Relaxed structures: NiAgIn4

Films of NiAgIn4 with (100) faces were cut to different thicknesses. Each has the bulk's composition, and bare surfaces. The in-plane lattice was held at the bulk's, and all atoms relaxed.

NiAgIn4 (I422), relaxed in PBEsol (VASP):
{"group": "I422", "cell": {"a": 6.657, "c": 5.358}, "sites": [["Ag", "2a", 0, 0, 0], ["In", "8j", 0.1605, 0.3395, 0.75], ["Ni", "2b", 0, 0, 0.5]]}

The (100) surface of NiAgIn4 (I422), 6.7 Å film, relaxed in PBEsol (VASP):
12
Lattice="6.6567 0 0 0 5.3581 0 0 0 18.465" pbc="T T F"
In 1.33 0.841 6.455
In 5.327 4.518 6.455
Ag 3.328 2.679 7.383
Ni 3.328 0 7.938
In 5.541 1.367 8.592
In 1.116 3.991 8.592
In 2.213 1.312 9.873
In 4.444 4.046 9.873
Ni 0 2.679 10.527
Ag 0 0 11.082
In 4.658 1.839 12.01
In 1.999 3.52 12.01

The (100) surface of NiAgIn4 (I422), 10.0 Å film, relaxed in PBEsol (VASP):
18
Lattice="6.6567 0 0 0 5.3581 0 0 0 21.7932" pbc="T T F"
In 1.328 0.832 6.603
In 5.329 4.526 6.603
Ag 3.328 2.679 7.506
Ni 3.328 0 8.029
In 5.584 1.439 8.643
In 1.072 3.919 8.643
In 2.199 1.394 9.918
In 4.457 3.964 9.918
Ag 0 0 10.897
Ni 0 2.679 10.897
In 4.457 1.394 11.875
In 2.199 3.964 11.875
In 1.072 1.439 13.15
In 5.584 3.919 13.15
Ni 3.328 0 13.764
Ag 3.328 2.679 14.287
In 5.329 0.832 15.191
In 1.328 4.526 15.191

The (100) surface of NiAgIn4 (I422), 13.3 Å film, relaxed in PBEsol (VASP):
24
Lattice="6.6567 0 0 0 5.3581 0 0 0 25.1215" pbc="T T F"
In 1.334 0.8 6.546
In 5.323 4.558 6.546
Ag 3.328 2.679 7.46
Ni 3.328 0 7.977
In 5.604 1.451 8.653
In 1.053 3.908 8.653
In 2.218 1.382 9.887
In 4.439 3.976 9.887
Ag 0 0 10.91
Ni 0 2.679 10.943
In 4.415 1.341 11.943
In 2.242 4.017 11.943
In 1.087 1.338 13.179
In 5.57 4.02 13.179
Ni 3.328 0 14.179
Ag 3.328 2.679 14.212
In 5.546 1.297 15.235
In 1.11 4.061 15.235
In 2.275 1.228 16.469
In 4.381 4.13 16.469
Ni 0 2.679 17.145
Ag 0 0 17.662
In 4.662 1.879 18.576
In 1.994 3.479 18.576
